Relaxed structures: Ti5CN4

Shear strain was applied to Ti5CN4 between [001] and [010]. The strain is the decrease of the right angle between them, in hundredths of a radian. Indices refer to the conventional cell of the ordered crystal (C2/m). On the cubic axes of the simpler crystal in which C and N aren't told apart, [001] is of the type <111> and [010] is of the type <110>. Only the atoms relaxed in the strained cells.

Ti5CN4 (C2/m), relaxed in LDA (CP2K):
{"group": "C2/m", "cell": {"a": 9.826, "b": 2.961, "c": 7.257, "beta": 119.52}, "sites": [["C", "2a", 0, 0, 0], ["N", "4i", 0.0996, 0.5, 0.401], ["N", "4i", 0.1996, 0, 0.797], ["Ti", "2c", 0, 0, 0.5], ["Ti", "4i", 0.1005, 0.5, 0.9027], ["Ti", "4i", 0.1968, 0, 0.298]]}

Ti5CN4 (C2/m), +0.75% shear strain between [001] and [010], relaxed in r2SCAN (VASP):
{"group": "P-1", "cell": {"a": 3.009, "b": 5.211, "c": 6.723, "alpha": 97.55, "beta": 102.61, "gamma": 106.57}, "sites": [["C", "1a", 0, 0, 0], ["N", "2i", 0.1982, 0.7979, 0.5985], ["N", "2i", 0.4029, 0.6022, 0.2037], ["Ti", "1h", 0.5, 0.5, 0.5], ["Ti", "2i", 0.1013, 0.9055, 0.2968], ["Ti", "2i", 0.3045, 0.7034, 0.9037]]}

Ti5CN4 (C2/m), +0.75% shear strain between [001] and [010], relaxed in PBEsol (VASP):
{"group": "P-1", "cell": {"a": 2.986, "b": 5.169, "c": 6.67, "alpha": 97.56, "beta": 102.61, "gamma": 106.57}, "sites": [["C", "1a", 0, 0, 0], ["N", "2i", 0.1985, 0.7981, 0.5989], ["N", "2i", 0.4026, 0.6022, 0.2031], ["Ti", "1h", 0.5, 0.5, 0.5], ["Ti", "2i", 0.1013, 0.9046, 0.2978], ["Ti", "2i", 0.3032, 0.702, 0.9029]]}

Ti5CN4 (C2/m), +0.75% shear strain between [001] and [010], relaxed in LDA (CP2K):
{"group": "P-1", "cell": {"a": 2.961, "b": 5.126, "c": 6.615, "alpha": 97.56, "beta": 102.61, "gamma": 106.58}, "sites": [["C", "1a", 0, 0, 0], ["N", "2i", 0.1986, 0.7981, 0.599], ["N", "2i", 0.4026, 0.6022, 0.203], ["Ti", "1h", 0.5, 0.5, 0.5], ["Ti", "2i", 0.1013, 0.9044, 0.298], ["Ti", "2i", 0.3029, 0.7017, 0.9027]]}

Ti5CN4 (C2/m), +1.5% shear strain between [001] and [010], relaxed in r2SCAN (VASP):
{"group": "P-1", "cell": {"a": 3.009, "b": 5.205, "c": 6.715, "alpha": 97.7, "beta": 102.3, "gamma": 106.38}, "sites": [["C", "1a", 0, 0, 0], ["N", "2i", 0.1982, 0.7979, 0.5985], ["N", "2i", 0.4029, 0.6022, 0.2037], ["Ti", "1h", 0.5, 0.5, 0.5], ["Ti", "2i", 0.1014, 0.9055, 0.2968], ["Ti", "2i", 0.3054, 0.7034, 0.9037]]}

Ti5CN4 (C2/m), +1.5% shear strain between [001] and [010], relaxed in PBEsol (VASP):
{"group": "P-1", "cell": {"a": 2.986, "b": 5.164, "c": 6.662, "alpha": 97.72, "beta": 102.3, "gamma": 106.38}, "sites": [["C", "1a", 0, 0, 0], ["N", "2i", 0.1985, 0.7981, 0.5989], ["N", "2i", 0.4026, 0.6022, 0.2031], ["Ti", "1h", 0.5, 0.5, 0.5], ["Ti", "2i", 0.1014, 0.9046, 0.2978], ["Ti", "2i", 0.3041, 0.702, 0.9029]]}

Ti5CN4 (C2/m), +1.5% shear strain between [001] and [010], relaxed in LDA (CP2K):
{"group": "P-1", "cell": {"a": 2.961, "b": 5.121, "c": 6.607, "alpha": 97.72, "beta": 102.31, "gamma": 106.38}, "sites": [["C", "1a", 0, 0, 0], ["N", "2i", 0.1986, 0.7982, 0.599], ["N", "2i", 0.4025, 0.6022, 0.203], ["Ti", "1h", 0.5, 0.5, 0.5], ["Ti", "2i", 0.1014, 0.9044, 0.298], ["Ti", "2i", 0.3037, 0.7017, 0.9027]]}

Ti5CN4 (C2/m), +2.25% shear strain between [001] and [010], relaxed in r2SCAN (VASP):
{"group": "P-1", "cell": {"a": 3.01, "b": 5.2, "c": 6.707, "alpha": 97.85, "beta": 102.0, "gamma": 106.18}, "sites": [["C", "1a", 0, 0, 0], ["N", "2i", 0.1982, 0.7979, 0.5985], ["N", "2i", 0.4029, 0.6022, 0.2037], ["Ti", "1h", 0.5, 0.5, 0.5], ["Ti", "2i", 0.1016, 0.9055, 0.2968], ["Ti", "2i", 0.3064, 0.7035, 0.9038]]}

Ti5CN4 (C2/m), +2.25% shear strain between [001] and [010], relaxed in PBEsol (VASP):
{"group": "P-1", "cell": {"a": 2.986, "b": 5.159, "c": 6.654, "alpha": 97.87, "beta": 102.0, "gamma": 106.18}, "sites": [["C", "1a", 0, 0, 0], ["N", "2i", 0.1985, 0.7981, 0.5989], ["N", "2i", 0.4026, 0.6022, 0.2031], ["Ti", "1h", 0.5, 0.5, 0.5], ["Ti", "2i", 0.1015, 0.9046, 0.2978], ["Ti", "2i", 0.3049, 0.702, 0.9029]]}

Ti5CN4 (C2/m), +2.25% shear strain between [001] and [010], relaxed in LDA (CP2K):
{"group": "P-1", "cell": {"a": 2.961, "b": 5.116, "c": 6.599, "alpha": 97.87, "beta": 102.0, "gamma": 106.19}, "sites": [["C", "1a", 0, 0, 0], ["N", "2i", 0.1986, 0.7982, 0.599], ["N", "2i", 0.4025, 0.6022, 0.203], ["Ti", "1h", 0.5, 0.5, 0.5], ["Ti", "2i", 0.1015, 0.9044, 0.298], ["Ti", "2i", 0.3045, 0.7018, 0.9027]]}
